Na4MnAuO5 (Cmcm)

The starting structure is that of Na4AuCoO5 (Cmcm), with Co replaced by Mn.

Method
VASP relaxed the atoms and the lattice in PBE+U, with PBE PAW potentials (O, Na_pv, Mn_pv, Au), a 520 eV cutoff, Gaussian smearing of 0.05 eV, U = 3.9 eV on Mn d and 5×5×2 k-points along the computed cell's own vectors. r2SCAN was run once at that geometry, with no U, from the same starting spins. The spins are collinear and spin–orbit coupling is left out, so no moment has an orbital part. An atom's moment is the part within a sphere round it, so the atoms' moments needn't add up to the cell's. In a test, such moments on V to Ni lay typically 0.2 to 0.4 μB from measured ordered moments. In a test, a search of spin orders like the one below ended with antiparallel spins for three in four known antiferromagnets, and with parallel ones for seven in eight ferromagnets.

Computing times, on virtual CPUs of a shared Intel Xeon server
Method | k-points | Work | Runs | Total CPU time
PBE+U (VASP) | 5×5×2 | 1 cell of 22 atoms, relaxed | 3 | 57 min
r2SCAN (VASP) | 5×5×2 | 1 cell of 22 atoms, fixed geometry | 1 | 51 min
A total includes any relaxation, mostly from another method's geometry, and further runs for band edges, spin states, other properties or references, whose cells and meshes can differ.

A machine-learned potential finds that the relaxed structure, once disturbed, distorts and gains about 9 meV per atom or more. The PBE+U formation energy is against the pure elements, each relaxed by the same method but with no U on Mn. It includes the fitted corrections of Wang et al. (2021) that the Materials Project uses: −0.687 eV for each O and −1.668 eV for each Mn. In a test on known compounds, such values lay typically 0.05 eV per atom from measured enthalpies, and over 0.18 in one case of ten. It doesn't show whether the crystal is stable against other compounds.

Structure
The crystal is orthorhombic, Cmcm (No. 63), with a = 9.647 Å, b = 5.982 Å, c = 10.389 Å. These and the sites are of the conventional cell, and the computed one has 22 atoms.

Element | Site | Position | Spin moment in PBE+U (μB) | Spin moment in r2SCAN (μB)
O | 16h | 0.3604, 0.3449, 0.1159 | −0.02 | 0.00
O | 4c | 0, 0.4326, 1/4 | 0.14 | 0.20
Na | 8g | 0.1797, 0.1898, 1/4 | 0.00 | 0.00
Na | 8e | 0.3363, 0, 0 | 0.00 | 0.00
Mn | 4c | 0, 0.2371, 3/4 | 3.74 | 3.57
Au | 4a | 0, 0, 0 | 0.01 | 0.01

Results
Property | Method and value
Net spin moment of the 22-atom cell | PBE+U gives 8.00 μB, r2SCAN gives 8.00 μB
Formation energy | PBE+U gives −1.560 eV/atom
Volume | PBE+U gives 13.63 Å³ per atom

In PBE+U the state given has parallel spins, and a gap at the computed k-points. Its spins started with sizes of 5 μB on Mn. The crystal was first relaxed from a start with parallel spins, and one other pattern of signs was then tried at that geometry. The first state is the one given. The other had antiparallel spins that cancel, and lay within 1 meV per atom of Mn of it, above or below. So small a difference leaves the true order open. The relaxation kept the symmetry of the atoms and their starting spins. Any distortions of under 0.02 Å were then averaged out.